Relaxed structures from a DFT study of Si on O's site in SnO2 (P42/mnm)

They can include metastable forms and reference structures, such as a clean host or a free molecule. Learned potentials proposed many of the starting structures, and made any amorphous part.

A periodic cell (O47SiSn24, charge +4), relaxed in r2SCAN:
72
Lattice="9.5187 0 0 0 9.5187 0 0 0 9.6027" pbc="T T T"
Sn 9.435 4.788 0.04
O 3.281 8.039 0.035
Sn 0.042 9.469 0.033
O 6.233 1.35 0.118
O 3.345 3.402 0.136
Sn 4.778 4.854 0.079
O 6.256 6.232 0.052
Sn 4.787 9.404 0.063
O 3.774 0.898 1.587
O 8.71 1.008 1.555
Sn 7.173 2.399 1.634
O 0.864 3.765 1.558
O 5.724 3.839 1.626
O 8.583 5.683 1.639
Sn 2.362 7.087 1.622
Sn 7.176 7.181 1.636
O 0.982 8.625 1.611
Sn 2.42 2.426 1.685
O 3.846 5.696 1.669
O 5.681 8.572 1.662
Sn 0.022 0.049 3.194
Sn 4.706 0.017 3.216
O 6.206 1.423 3.184
Sn 0.01 4.715 3.206
Sn 4.819 4.748 3.232
O 1.461 6.162 3.223
O 6.213 6.225 3.195
O 3.315 8.049 3.19
O 8.076 8.119 3.222
O 1.452 1.528 3.275
O 8.101 3.242 3.265
O 3.327 3.34 3.253
O 8.518 5.708 4.721
O 1.008 8.566 4.712
Sn 7.093 2.29 4.781
Sn 2.427 2.462 4.848
O 3.832 5.624 4.829
Sn 2.467 7.12 4.77
Sn 7.062 7.154 4.772
O 5.674 8.627 4.807
O 3.797 0.94 4.866
O 8.602 0.871 4.879
O 5.716 3.8 4.875
O 0.897 3.876 4.916
Sn 9.471 5.08 6.324
Sn 0.037 9.208 6.299
O 6.241 1.433 6.436
O 1.189 1.545 6.411
Sn 4.722 4.757 6.43
O 6.207 6.184 6.402
O 1.455 6.344 6.417
O 8.057 7.945 6.418
O 3.293 8.077 6.414
Sn 4.769 9.473 6.41
O 3.265 3.244 6.547
O 8.234 3.193 6.468
Si 9.505 2.393 7.152
O 8.719 1.161 7.939
O 0.749 3.651 7.901
O 5.618 3.879 8.047
O 3.841 5.693 8.034
O 8.576 5.681 8.013
Sn 2.432 7.145 8.035
Sn 7.077 7.1 8.024
O 5.706 8.57 8.014
O 0.969 8.668 8.003
O 3.999 0.892 8.053
Sn 6.828 2.34 8.123
Sn 2.597 2.282 8.257
O 8.015 3.287 9.545
O 1.43 6.169 9.573
O 8.071 8.107 9.572

A periodic cell (O47SiSn24, charge +3, atomic moments summing to 0.9 μB), relaxed in r2SCAN:
72
Lattice="9.5187 0 0 0 9.5187 0 0 0 9.6027" pbc="T T T"
Sn 9.442 4.785 0.034
O 3.292 8.046 0.032
Sn 0.011 9.456 0.03
O 6.261 1.332 0.124
O 3.354 3.4 0.147
Sn 4.767 4.844 0.082
O 6.243 6.222 0.057
Sn 4.803 9.402 0.063
O 3.781 0.903 1.585
O 8.72 1.023 1.552
Sn 7.177 2.408 1.636
O 0.87 3.761 1.553
O 5.722 3.841 1.631
O 8.588 5.684 1.637
Sn 2.365 7.094 1.621
Sn 7.172 7.17 1.637
O 0.986 8.631 1.601
Sn 2.425 2.429 1.697
O 3.844 5.698 1.673
O 5.68 8.564 1.667
Sn 4.707 0.021 3.216
Sn 0.023 0.052 3.191
O 6.204 1.424 3.178
Sn 0.019 4.717 3.204
Sn 4.815 4.749 3.238
O 1.465 6.169 3.22
O 6.209 6.218 3.199
O 3.321 8.052 3.19
O 8.077 8.113 3.214
O 1.456 1.531 3.28
O 8.102 3.25 3.267
O 3.329 3.345 3.263
O 8.521 5.712 4.718
O 1.01 8.566 4.706
Sn 7.095 2.289 4.779
O 3.824 5.624 4.839
Sn 2.467 7.127 4.77
Sn 7.062 7.151 4.773
O 5.673 8.621 4.802
O 3.803 0.944 4.866
O 8.577 0.851 4.864
Sn 2.426 2.464 4.862
O 5.702 3.787 4.876
O 0.909 3.892 4.913
Sn 9.471 5.083 6.325
Sn 0.032 9.209 6.292
O 6.255 1.422 6.433
O 1.151 1.548 6.358
Sn 4.707 4.734 6.437
O 6.2 6.164 6.395
O 1.448 6.359 6.418
O 8.05 7.941 6.423
O 3.294 8.089 6.415
Sn 4.779 9.477 6.407
O 8.23 3.195 6.455
O 3.256 3.224 6.572
Si 9.51 2.405 7.144
O 0.728 3.685 7.871
O 8.726 1.181 7.953
O 3.841 5.699 8.037
O 8.574 5.69 8.014
Sn 7.062 7.08 8.02
Sn 2.433 7.153 8.034
O 5.703 8.554 8.009
O 0.974 8.678 8.006
O 4.077 0.927 8.056
Sn 6.828 2.337 8.123
O 5.625 3.882 8.053
Sn 2.579 2.219 8.302
O 8.005 3.304 9.548
O 1.431 6.18 9.573
O 8.052 8.094 9.57

A periodic cell (O47SiSn24, charge +6), relaxed in r2SCAN:
72
Lattice="9.5187 0 0 0 9.5187 0 0 0 9.6027" pbc="T T T"
O 3.308 7.99 0.024
Sn 9.439 9.32 0.046
O 6.202 1.353 0.083
Sn 9.469 4.77 0.051
Sn 4.761 4.876 0.114
Sn 4.736 9.423 0.058
O 3.25 3.397 0.212
O 8.729 1.011 1.499
O 3.71 0.923 1.566
Sn 7.156 2.381 1.617
O 0.852 3.717 1.573
O 5.693 3.82 1.614
O 8.565 5.669 1.619
Sn 2.363 7.089 1.628
Sn 7.104 7.131 1.639
O 0.992 8.644 1.585
O 5.642 8.572 1.645
O 3.835 5.677 1.693
Sn 2.449 2.486 1.797
Sn 0.001 0.039 3.178
Sn 4.689 0.015 3.21
O 6.189 1.417 3.173
O 8.089 3.219 3.244
Sn 4.848 4.739 3.248
Sn 9.494 4.722 3.19
O 1.449 6.154 3.216
O 6.212 6.231 3.213
O 3.283 8.075 3.183
O 8.055 8.135 3.171
O 1.419 1.514 3.254
O 3.336 3.362 3.332
O 8.49 5.733 4.691
O 1.001 8.574 4.703
Sn 7.106 2.261 4.771
Sn 2.33 2.408 4.823
O 3.923 5.738 4.789
Sn 2.449 7.117 4.76
Sn 7.082 7.218 4.756
O 5.661 8.644 4.813
O 3.771 0.949 4.873
O 8.626 0.876 4.887
O 5.802 3.833 4.889
O 0.839 3.861 4.905
O 3.267 3.474 6.249
Sn 9.428 5.087 6.277
Sn 0.083 9.227 6.312
O 6.241 1.444 6.448
Sn 4.803 4.872 6.364
O 6.29 6.192 6.414
O 1.452 6.306 6.412
O 8.079 7.978 6.43
O 3.279 8.052 6.423
Sn 4.726 9.474 6.406
O 1.277 1.536 6.479
O 8.366 3.17 6.615
Si 0.122 2.356 7.308
O 8.799 1.126 8.04
Sn 3.111 2.732 8.013
O 5.309 3.638 8.04
O 3.785 5.586 8.025
O 8.621 5.643 8.008
Sn 2.42 7.122 8.034
Sn 7.083 7.124 8.011
O 5.663 8.604 8.007
O 3.777 0.894 8.053
Sn 6.873 2.351 8.112
O 0.961 8.658 8.052
O 0.999 3.436 8.163
O 7.974 3.323 9.528
O 1.436 6.166 9.588
O 6.25 6.184 9.597
O 7.972 8.038 9.589

A periodic cell (O95SiSn48, charge +4), relaxed in r2SCAN:
144
Lattice="-9.5187 -9.5187 0 9.5187 -9.5187 0 0 -9.5187 9.6027" pbc="T T T"
Sn -0.084 -14.255 0.04
Sn -4.795 -14.227 0.031
Sn 4.809 -14.232 0.028
O -3.289 -12.83 0.005
O 6.228 -12.787 0.029
O 3.287 -11.009 0.021
Sn -9.483 -9.557 0.029
Sn -4.689 -9.587 0.018
Sn 4.715 -9.567 0.026
O -3.298 -8.081 0.003
O 3.31 -6.195 0.012
O 3.335 -15.658 0.114
O 6.215 -8.151 0.095
O -0.826 -18.029 1.556
Sn -2.377 -16.642 1.642
O 0.87 -15.281 1.556
O -3.84 -15.206 1.591
O -0.945 -13.379 1.636
O 3.851 -13.355 1.623
O -5.695 -13.343 1.626
Sn -7.142 -11.909 1.599
Sn -2.37 -11.897 1.609
Sn 2.361 -11.941 1.606
Sn 7.162 -11.852 1.606
O -3.832 -10.462 1.629
O 0.923 -10.469 1.584
O -8.535 -10.385 1.607
O 5.671 -10.442 1.613
O -5.717 -8.609 1.565
O -0.922 -8.598 1.573
O 3.8 -8.598 1.602
Sn -2.358 -7.135 1.573
Sn 2.357 -7.142 1.59
O -3.79 -5.669 1.615
O 0.921 -5.676 1.577
O -0.923 -3.81 1.586
Sn 2.456 -16.588 1.71
Sn -0.012 -9.511 3.147
O -1.441 -20.429 3.183
Sn 0.027 -19 3.223
O -3.303 -17.595 3.209
O 1.481 -17.547 3.227
O -6.234 -15.714 3.182
O -1.454 -15.743 3.225
Sn -4.76 -14.293 3.209
Sn 0 -14.302 3.23
Sn 4.828 -14.263 3.207
O 1.469 -12.88 3.195
O -8.075 -12.813 3.209
O -3.328 -12.841 3.183
O 6.231 -12.785 3.192
O -6.203 -10.973 3.183
O -1.459 -10.985 3.219
O 3.303 -10.99 3.187
Sn -4.778 -9.517 3.201
Sn 4.718 -9.499 3.194
O -3.321 -8.08 3.152
O 1.414 -8.014 3.232
O -1.42 -6.266 3.219
Sn 0.005 -4.772 3.158
O 3.356 -15.703 3.27
O 8.525 -13.326 4.697
O 0.984 -10.473 4.689
Sn -2.422 -7.217 4.737
Sn -2.405 -21.35 4.776
O 0.956 -19.952 4.797
O -0.913 -18.108 4.814
O 3.859 -18.096 4.813
Sn -2.388 -16.669 4.822
Sn -7.113 -16.585 4.78
O -3.886 -15.246 4.819
O 0.941 -15.193 4.825
O 5.763 -15.196 4.84
O -5.72 -13.403 4.82
O -0.944 -13.354 4.803
O 3.875 -13.355 4.793
Sn -7.093 -11.871 4.779
Sn -2.444 -11.949 4.78
Sn 2.422 -11.941 4.775
O -3.834 -10.432 4.804
O 5.66 -10.422 4.779
O -0.952 -8.67 4.835
O 3.767 -8.593 4.833
Sn 2.398 -16.642 4.853
O -8.628 -15.153 4.87
Sn -0.041 -23.469 6.296
Sn 0.007 -9.84 6.266
O 1.515 -22.298 6.406
O -1.393 -20.556 6.388
O 3.318 -20.498 6.41
Sn -4.734 -19.064 6.382
Sn 4.742 -19.056 6.407
Sn 0.024 -19.038 6.404
O -3.31 -17.598 6.406
O 1.487 -17.588 6.43
O 6.237 -17.582 6.409
O 8.242 -15.842 6.429
O -1.471 -15.728 6.41
O 3.335 -15.718 6.426
Sn -4.789 -14.319 6.425
Sn -0.019 -14.271 6.406
Sn 4.752 -14.24 6.391
O -3.35 -12.847 6.402
O 6.25 -12.83 6.384
O 1.397 -12.741 6.392
O -1.537 -11.022 6.41
O 3.277 -10.953 6.389
O 1.138 -7.981 6.356
O -6.29 -15.817 6.509
Si -0.024 -7.126 7.129
O 0.734 -24.915 7.878
O 8.695 -17.856 7.922
O -0.935 -22.896 7.993
O 3.825 -22.892 8.02
Sn -2.388 -21.407 8.001
Sn 2.409 -21.406 8.02
O -3.822 -19.996 7.983
O 0.938 -19.985 8.001
O 5.689 -19.947 8.012
O -5.595 -18.2 8.014
O -0.929 -18.138 7.992
O 3.906 -18.063 8.021
Sn -2.377 -16.672 8.002
Sn 2.386 -16.637 8.02
O -3.871 -15.234 8.028
O 0.94 -15.168 7.994
O 5.655 -15.124 8.006
O -0.939 -13.331 8.001
O 3.841 -13.331 7.998
Sn -2.437 -11.941 8.006
Sn 2.4 -11.905 7.997
O 0.939 -10.358 7.976
Sn 6.814 -16.688 8.104
Sn -6.932 -16.773 8.228
O -1.511 -25.273 9.541
O 1.449 -22.429 9.569
O -6.224 -20.482 9.597
O -1.439 -20.523 9.601
O 8.057 -20.422 9.554
Sn 0.009 -19.052 9.583
O 1.46 -17.59 9.594
O -1.453 -15.725 9.586
Sn -0.008 -14.263 9.585
O 1.425 -12.773 9.588

A periodic cell (O95SiSn48, charge +6), relaxed in r2SCAN:
144
Lattice="-9.5187 -9.5187 0 9.5187 -9.5187 0 0 -9.5187 9.6027" pbc="T T T"
Sn -4.768 -14.231 0.011
O 3.328 -11.03 0.006
Sn -4.74 -9.579 0.016
Sn 4.738 -9.55 0.014
Sn -0.074 -0.187 0.05
Sn 0.004 -14.274 0.055
Sn 4.792 -14.175 0.084
O 6.283 -8.155 0.066
O 3.293 -15.661 0.216
O -0.768 -18.022 1.523
O -0.939 -8.595 1.547
O 0.902 -5.681 1.548
Sn -2.35 -16.639 1.631
O 0.906 -15.314 1.597
O -3.81 -15.204 1.564
O -0.905 -13.378 1.621
O -5.674 -13.335 1.593
Sn -7.129 -11.916 1.591
Sn -2.36 -11.896 1.586
Sn 2.375 -11.915 1.611
Sn 7.112 -11.891 1.627
O 0.928 -10.463 1.565
O 5.666 -10.451 1.607
O -8.508 -10.356 1.59
O -3.838 -10.442 1.612
O -5.764 -8.593 1.56
O 3.819 -8.587 1.586
Sn -2.376 -7.14 1.562
Sn 2.376 -7.123 1.551
O -3.814 -5.669 1.624
O -0.954 -3.818 1.57
O 3.855 -13.35 1.671
Sn 2.495 -16.551 1.831
O -6.236 -15.696 3.144
Sn -0.009 -9.511 3.126
Sn -0.001 -4.76 3.128
O -1.448 -20.42 3.164
Sn 0.026 -18.991 3.224
O -3.292 -17.594 3.194
O -1.433 -15.757 3.221
Sn -4.739 -14.28 3.16
Sn -0.002 -14.294 3.237
O 1.485 -12.889 3.191
O -8.081 -12.799 3.194
O -3.292 -12.824 3.167
O 6.224 -12.78 3.222
O -1.446 -10.964 3.184
O 3.311 -10.986 3.196
O -6.225 -10.937 3.167
Sn -4.771 -9.524 3.203
Sn 4.722 -9.493 3.187
O -3.324 -8.075 3.153
O 1.404 -8.024 3.155
O -1.427 -6.263 3.202
O 1.498 -17.554 3.273
Sn 4.856 -14.267 3.255
O 3.395 -15.693 3.361
O -5.655 -13.285 4.729
O 8.511 -13.312 4.668
Sn -2.391 -11.904 4.75
O 0.998 -10.478 4.666
Sn -2.379 -7.238 4.732
Sn 2.345 -7.098 4.684
Sn -2.402 -21.318 4.784
O 0.938 -19.947 4.801
O -0.928 -18.104 4.822
O 3.88 -18.091 4.826
Sn -2.404 -16.661 4.813
O -8.65 -15.156 4.826
O -3.84 -15.185 4.777
O 0.927 -15.204 4.838
O -0.935 -13.342 4.806
O 3.904 -13.349 4.823
Sn 2.426 -11.959 4.774
Sn -7.104 -11.842 4.765
O -3.805 -10.417 4.806
O 5.652 -10.406 4.789
O -0.888 -8.646 4.834
O 3.751 -8.576 4.819
Sn 2.399 -16.648 4.907
O 5.828 -15.197 4.875
Sn -0.053 -23.468 6.244
O -6.262 -15.588 6.188
Sn -4.737 -14.165 6.305
Sn 0.086 -9.822 6.268
O 1.545 -22.343 6.391
O -1.381 -20.555 6.398
O 3.345 -20.515 6.408
Sn -4.794 -19.066 6.378
Sn 0.021 -19.031 6.407
Sn 4.77 -19.044 6.41
O -3.39 -17.573 6.402
O 6.34 -17.577 6.432
O -1.55 -15.692 6.429
O 3.351 -15.716 6.446
Sn -0.028 -14.275 6.406
Sn 4.782 -14.251 6.409
O -3.29 -12.811 6.392
O 6.274 -12.823 6.396
O 1.391 -12.742 6.395
O -1.494 -10.977 6.408
O 3.244 -10.947 6.397
O 1.271 -8.002 6.372
O 1.482 -17.592 6.451
O 8.474 -15.858 6.597
Si -9.311 -16.694 7.285
O 3.779 -22.974 8.001
O -0.844 -22.938 7.992
Sn -2.38 -21.397 7.999
Sn 2.404 -21.396 8.011
O -3.855 -19.951 7.977
O 0.935 -19.987 7.993
O 5.704 -19.951 8.002
O -5.808 -18.167 8.028
O -0.944 -18.144 7.986
O 3.918 -18.063 8.013
O 8.854 -17.884 8.038
Sn -2.399 -16.714 7.989
Sn 2.396 -16.633 8.021
Sn -6.268 -16.277 7.987
O -4.191 -15.416 7.999
O 0.92 -15.18 7.992
O 5.712 -15.126 8.006
O -0.944 -13.32 7.991
O 3.857 -13.333 7.995
Sn -2.415 -11.917 7.986
Sn 2.397 -11.931 8.001
O 0.946 -10.362 8.031
Sn 6.931 -16.649 8.104
O 1.103 -25.174 8.155
O -1.547 -15.687 9.549
O -1.435 -25.264 9.557
O 1.506 -22.437 9.578
O -3.271 -22.342 9.585
O -6.224 -20.492 9.587
O -1.433 -20.518 9.582
O 7.974 -20.485 9.581
Sn 0.016 -19.044 9.572
O -3.374 -17.573 9.59
O 1.465 -17.585 9.58
O 3.326 -15.706 9.593
Sn -0.03 -14.269 9.57
O -3.289 -12.818 9.589
O 1.399 -12.764 9.592

A periodic cell (O95SiSn48, charge +5, atomic moments summing to 0.7 μB), relaxed in r2SCAN:
144
Lattice="-9.5187 -9.5187 0 9.5187 -9.5187 0 0 -9.5187 9.6027" pbc="T T T"
Sn -4.786 -14.229 0.018
Sn 4.799 -14.215 0.036
O 6.225 -12.803 0.005
O 3.304 -11.022 0.013
Sn -4.729 -9.582 0.021
Sn 4.72 -9.56 0.02
O 3.27 -15.662 0.14
Sn -0.062 -14.252 0.057
O 6.241 -8.157 0.087
Sn -0.005 -0.103 0.064
O -0.825 -18.038 1.569
Sn -2.373 -16.644 1.644
O 0.867 -15.293 1.574
O -3.827 -15.202 1.576
O -0.935 -13.368 1.639
O 3.842 -13.366 1.627
O -5.682 -13.336 1.609
Sn -7.143 -11.919 1.602
Sn -2.37 -11.888 1.6
Sn 2.363 -11.933 1.606
Sn 7.13 -11.878 1.616
O -3.839 -10.453 1.621
O 0.922 -10.466 1.572
O 5.664 -10.451 1.609
O -8.541 -10.4 1.632
O -5.738 -8.604 1.565
O -0.932 -8.598 1.562
O 3.804 -8.593 1.591
Sn -2.373 -7.144 1.567
Sn 2.366 -7.13 1.555
O -3.819 -5.688 1.605
O 0.907 -5.682 1.562
O -0.942 -3.818 1.577
Sn 2.425 -16.611 1.747
O -6.232 -15.698 3.146
Sn -0.008 -9.509 3.138
Sn -0.003 -4.771 3.141
O -1.461 -20.439 3.182
Sn 0.007 -19.011 3.24
O -3.313 -17.594 3.21
O -1.452 -15.749 3.228
Sn -4.745 -14.279 3.185
Sn -0.008 -14.3 3.238
Sn 4.819 -14.285 3.215
O 1.469 -12.884 3.192
O -8.073 -12.824 3.212
O -3.309 -12.823 3.177
O 6.213 -12.802 3.2
O -6.213 -10.959 3.178
O -1.455 -10.96 3.206
O 3.305 -10.994 3.186
Sn -4.777 -9.519 3.205
Sn 4.714 -9.499 3.187
O -3.313 -8.086 3.158
O 1.407 -8.017 3.18
O -1.428 -6.267 3.21
O 1.465 -17.566 3.26
O 3.348 -15.716 3.282
O 8.511 -13.329 4.681
O 1.002 -10.462 4.68
Sn -2.398 -7.225 4.74
Sn 2.376 -7.079 4.698
Sn -2.42 -21.35 4.777
O 0.939 -19.965 4.809
O -0.937 -18.115 4.829
O 3.866 -18.093 4.818
Sn -2.401 -16.668 4.821
O -3.85 -15.204 4.792
O 0.928 -15.199 4.832
O 5.782 -15.206 4.848
O 3.879 -13.364 4.796
O -5.674 -13.338 4.778
O -0.941 -13.342 4.805
Sn 2.421 -11.954 4.771
Sn -7.094 -11.861 4.775
Sn -2.414 -11.917 4.766
O -3.819 -10.421 4.808
O 5.643 -10.425 4.779
O 3.748 -8.586 4.825
Sn 2.389 -16.649 4.868
O -8.645 -15.168 4.855
O -0.879 -8.63 4.857
Sn -0.051 -23.467 6.268
O -6.24 -15.667 6.285
Sn 0.061 -9.838 6.279
O 1.527 -22.325 6.4
O -1.403 -20.563 6.392
O 3.33 -20.506 6.411
Sn -4.767 -19.071 6.375
Sn 0.012 -19.04 6.409
Sn 4.752 -19.048 6.407
O -3.362 -17.588 6.404
O 1.476 -17.594 6.434
O 6.288 -17.583 6.419
O -1.517 -15.709 6.422
O 3.333 -15.717 6.424
Sn -0.027 -14.273 6.406
Sn -4.729 -14.224 6.367
Sn 4.758 -14.25 6.392
O -3.306 -12.811 6.403
O 6.256 -12.838 6.391
O 1.388 -12.737 6.393
O -1.509 -10.994 6.409
O 3.26 -10.957 6.389
O 1.261 -7.964 6.434
O 8.346 -15.843 6.508
Si -9.451 -16.67 7.207
O 0.902 -25.035 8.022
O -0.901 -22.927 7.989
O 3.796 -22.932 8.003
Sn -2.394 -21.403 7.999
Sn 2.405 -21.4 8.015
O -3.855 -19.974 7.984
O 0.929 -19.99 7.998
O 5.7 -19.942 8.008
O -5.738 -18.2 8.014
O -0.95 -18.142 7.99
O 3.906 -18.066 8.016
O 8.762 -17.875 7.968
Sn -2.404 -16.685 7.997
Sn 2.386 -16.637 8.009
Sn -6.632 -16.47 8.014
O -4.037 -15.334 8.008
O 0.926 -15.175 7.99
O 5.656 -15.145 8.001
O -0.943 -13.326 7.998
O 3.852 -13.328 7.992
Sn -2.414 -11.916 8.007
Sn 2.396 -11.92 8.001
O 0.953 -10.356 8.012
Sn 6.859 -16.677 8.109
O -1.484 -25.273 9.547
O -3.278 -22.352 9.596
O 1.467 -22.431 9.571
O -6.233 -20.49 9.599
O -1.442 -20.522 9.589
O 8.028 -20.45 9.576
Sn 0.006 -19.047 9.577
O -3.344 -17.595 9.597
O 1.457 -17.588 9.579
O -1.503 -15.71 9.57
O 3.311 -15.707 9.592
Sn -0.021 -14.27 9.577
O 1.414 -12.777 9.592

A periodic cell (O47SiSn24, charge +6), relaxed in HSE06:
72
Lattice="9.5187 0 0 0 9.5187 0 0 0 9.6027" pbc="T T T"
Sn 9.471 4.769 0.049
O 3.294 8.006 0.02
Sn 9.414 9.3 0.047
O 6.199 1.372 0.074
Sn 4.766 4.877 0.112
Sn 4.737 9.431 0.056
O 3.264 3.385 0.204
O 8.716 0.987 1.5
O 3.713 0.927 1.57
Sn 7.149 2.381 1.621
O 0.864 3.727 1.575
O 5.692 3.833 1.62
O 8.572 5.663 1.615
Sn 2.366 7.09 1.625
Sn 7.102 7.129 1.64
O 0.972 8.636 1.576
O 5.636 8.579 1.64
O 3.845 5.681 1.684
Sn 2.467 2.498 1.802
Sn 0.002 0.031 3.174
Sn 4.687 0.012 3.21
O 6.187 1.423 3.177
O 1.431 1.517 3.245
O 8.084 3.219 3.243
Sn 9.499 4.727 3.189
Sn 4.848 4.752 3.248
O 1.457 6.162 3.214
O 6.219 6.236 3.215
O 3.277 8.074 3.185
O 8.05 8.126 3.171
O 3.338 3.36 3.336
O 8.506 5.731 4.706
O 0.983 8.571 4.714
Sn 7.102 2.261 4.766
Sn 2.333 2.405 4.824
O 3.918 5.731 4.793
Sn 2.449 7.124 4.764
Sn 7.086 7.215 4.757
O 5.659 8.645 4.814
O 3.775 0.946 4.874
O 8.615 0.864 4.873
O 5.797 3.838 4.885
O 0.85 3.873 4.896
O 3.275 3.451 6.266
Sn 9.446 5.079 6.275
Sn 0.065 9.229 6.307
Sn 4.797 4.869 6.363
O 6.276 6.196 6.411
O 1.459 6.3 6.412
O 8.067 7.98 6.432
O 3.275 8.055 6.428
Sn 4.728 9.476 6.406
O 1.255 1.533 6.459
O 6.251 1.46 6.453
O 8.388 3.17 6.628
Si 0.128 2.348 7.316
O 3.788 0.913 8.049
Sn 3.118 2.732 8.021
O 5.319 3.649 8.039
O 3.795 5.595 8.026
O 8.63 5.632 7.998
Sn 2.415 7.125 8.035
Sn 7.068 7.117 8.005
O 0.928 8.65 8.048
O 5.654 8.608 8.007
O 8.807 1.128 8.051
Sn 6.879 2.365 8.113
O 1.016 3.408 8.171
O 7.973 3.319 9.538
O 1.44 6.164 9.587
O 6.246 6.189 9.599
O 7.963 8.022 9.583

A periodic cell (O47SiSn24, charge +5, net moment 1 μB), relaxed in HSE06:
72
Lattice="9.5187 0 0 0 9.5187 0 0 0 9.6027" pbc="T T T"
O 6.252 6.21 0.025
O 3.278 8.029 0.032
O 6.203 1.372 0.093
O 3.301 3.38 0.143
Sn 9.438 4.799 0.058
Sn 4.775 4.858 0.081
Sn 4.759 9.418 0.063
Sn 9.476 9.356 0.054
O 8.701 0.982 1.533
O 3.753 0.912 1.582
Sn 7.155 2.387 1.632
O 0.866 3.764 1.565
O 5.704 3.835 1.618
O 8.571 5.681 1.64
Sn 2.37 7.081 1.628
Sn 7.122 7.151 1.645
O 0.972 8.618 1.607
O 5.657 8.577 1.65
Sn 2.432 2.451 1.729
O 3.85 5.682 1.665
Sn 0.008 0.032 3.191
Sn 4.697 0.015 3.213
O 6.2 1.423 3.186
Sn 4.835 4.748 3.235
Sn 9.515 4.726 3.202
O 1.464 6.164 3.221
O 6.213 6.231 3.212
O 3.297 8.06 3.19
O 8.058 8.118 3.199
O 1.438 1.515 3.259
O 8.094 3.23 3.255
O 3.331 3.346 3.267
O 8.52 5.72 4.722
O 0.994 8.565 4.723
Sn 7.097 2.279 4.777
Sn 2.389 2.438 4.805
O 3.879 5.671 4.808
Sn 2.465 7.121 4.769
Sn 7.079 7.185 4.766
O 5.666 8.636 4.807
O 3.786 0.941 4.87
O 8.616 0.87 4.884
O 5.762 3.825 4.872
O 0.89 3.879 4.901
Sn 9.47 5.073 6.299
Sn 0.047 9.216 6.308
O 6.251 1.453 6.449
O 3.301 3.345 6.38
Sn 4.778 4.823 6.394
O 6.245 6.206 6.404
O 1.471 6.311 6.419
O 8.053 7.973 6.431
O 3.286 8.065 6.419
Sn 4.758 9.469 6.405
O 1.235 1.557 6.475
O 8.323 3.182 6.546
Si 0.04 2.367 7.254
O 3.881 0.879 8.042
O 8.757 1.147 8.009
O 0.871 3.533 8.047
O 5.505 3.799 8.037
O 8.605 5.647 8
O 3.826 5.655 8.024
Sn 2.432 7.137 8.037
Sn 7.069 7.106 8.017
O 5.678 8.59 8.015
O 0.94 8.661 8.031
Sn 6.85 2.366 8.123
Sn 2.801 2.511 8.075
O 7.995 3.305 9.553
O 1.434 6.174 9.581
O 8.012 8.046 9.583

A periodic cell (O47SiSn24, charge +4), relaxed in HSE06:
72
Lattice="9.5187 0 0 0 9.5187 0 0 0 9.6027" pbc="T T T"
Sn 9.434 4.795 0.04
O 6.25 6.227 0.05
O 3.277 8.042 0.03
Sn 9.518 9.417 0.028
O 6.233 1.365 0.112
Sn 4.776 4.851 0.084
Sn 4.792 9.405 0.063
O 3.365 3.388 0.152
O 8.711 0.993 1.533
O 3.777 0.904 1.589
Sn 7.169 2.402 1.635
O 0.878 3.78 1.557
O 5.726 3.851 1.637
O 8.584 5.679 1.637
Sn 2.37 7.088 1.623
Sn 7.158 7.167 1.639
O 0.98 8.63 1.593
Sn 2.445 2.453 1.717
O 3.854 5.697 1.674
O 5.674 8.574 1.661
Sn 0.021 0.043 3.18
Sn 4.704 0.022 3.216
O 6.207 1.431 3.183
Sn 0.015 4.725 3.204
Sn 4.826 4.753 3.243
O 1.465 6.179 3.218
O 6.216 6.228 3.207
O 3.311 8.054 3.192
O 8.075 8.104 3.207
O 1.458 1.529 3.267
O 8.101 3.242 3.259
O 3.337 3.344 3.278
O 8.532 5.709 4.733
O 0.998 8.57 4.713
O 8.578 0.844 4.846
Sn 7.095 2.29 4.777
O 3.841 5.632 4.834
Sn 2.468 7.127 4.772
Sn 7.069 7.155 4.777
O 5.673 8.628 4.802
O 3.801 0.937 4.87
Sn 2.422 2.456 4.853
O 5.718 3.802 4.88
O 0.915 3.898 4.896
Sn 9.49 5.069 6.323
Sn 0.02 9.221 6.283
O 6.254 1.442 6.44
O 1.142 1.548 6.379
Sn 4.718 4.752 6.433
O 6.206 6.184 6.397
O 1.465 6.341 6.417
O 8.045 7.96 6.421
O 3.293 8.08 6.418
Sn 4.782 9.469 6.409
O 8.255 3.176 6.462
O 3.254 3.227 6.552
Si 9.512 2.395 7.176
O 0.736 3.667 7.891
O 8.726 1.176 7.964
O 5.615 3.876 8.047
O 3.84 5.686 8.036
O 8.583 5.68 8.003
Sn 2.434 7.145 8.033
Sn 7.067 7.085 8.017
O 5.706 8.563 8.016
O 0.935 8.667 7.999
O 4.023 0.887 8.051
Sn 6.833 2.35 8.124
Sn 2.606 2.261 8.278
O 8.005 3.299 9.554
O 1.431 6.18 9.574
O 8.046 8.077 9.574
